SrPbZnO2ICl (Cm)

This crystal was modelled from CaPbCdO2Cl2 (Cm) by replacing 50% of the Cl by I in an ordered pattern, then replacing Ca by Sr, then replacing Cd by Zn.

Method
Structure relaxed by HSE06 in our DFT code. Relaxed separately: r2SCAN (our DFT code) and the hybrid HISS+SOC (our DFT code).

Computing times, on virtual CPUs of a shared AMD EPYC server
Method | k-points | One run
HSE06 (our DFT code) | 4×4×4 | 93 s on 2 CPUs
r2SCAN (our DFT code) | 7×7×7 | 2.7 min on 1 CPU
mBJ (VASP) | 7×7×7 | not given
MGGAC (VASP) | 7×7×7 | not given
HISS+SOC (our DFT code) | 4×4×4 | 3.3 min on 8 CPUs
One run is the wall time to compute the 7-atom cell from scratch, at fixed geometry with those k-points, plus any analysis of its bands, orbitals and charges, which differs between methods. Semilocal runs correct the energies, forces and stresses of HSE06 (our DFT code) and HISS+SOC (our DFT code) for a coarse k-mesh, and a single run's time leaves them out.

The formation energy's elemental references include the I2 molecule. HISS is a doubly range-separated hybrid on PBE, with exact exchange only at middle range. The HSE06 k-mesh is coarse, which can put its gap about 0.05 eV off.

Structure
data_SrPbZnO2ICl
_symmetry_space_group_name_H-M 'Cm'
_symmetry_Int_Tables_number 8
_cell_length_a 11.464
_cell_length_b 4.043
_cell_length_c 8.329
_cell_angle_alpha 90
_cell_angle_beta 119.42
_cell_angle_gamma 90
loop_
_atom_site_label
_atom_site_fract_x
_atom_site_fract_y
_atom_site_fract_z
O1 0.9773 0 0.2932
O2 0.6261 0 0.1793
I1 0.3845 0 0.6239
Cl1 0.2586 0 0.9794
Sr1 0.0011 0 0.0145
Zn1 0.7973 0 0.2152
Pb1 0.5973 0 0.4333

Sr has 2 I at 3.49 and 3 O at 2.47 Å; Zn has 2 Cl at 2.70 and 2 O at 1.83 Å; Pb has 3 O at 2.30 to 2.40 Å.

Properties
Property | HSE06 | r2SCAN | HISS+SOC
Band gap (eV) | 3.62 | 3.10 | 3.46
Formation energy (eV/atom) | −1.718 | −1.871 | n/a
Volume per atom (Å³) | 24.02 | 23.58 | 23.52
Harmonic-mean electron mass (m_e) | n/a | 0.730 | n/a
Harmonic-mean hole mass (m_e) | n/a | 0.90 | 0.84

In HSE06 the gap is indirect. MGGAC in the program VASP disagrees on the harmonic-mean electron mass, giving 1.004 m_e. mBJ in the program VASP disagrees on the harmonic-mean hole mass, giving 1.16 m_e.

Stability
At 0 K, HSE06 finds no imaginary vibration at the zone centre.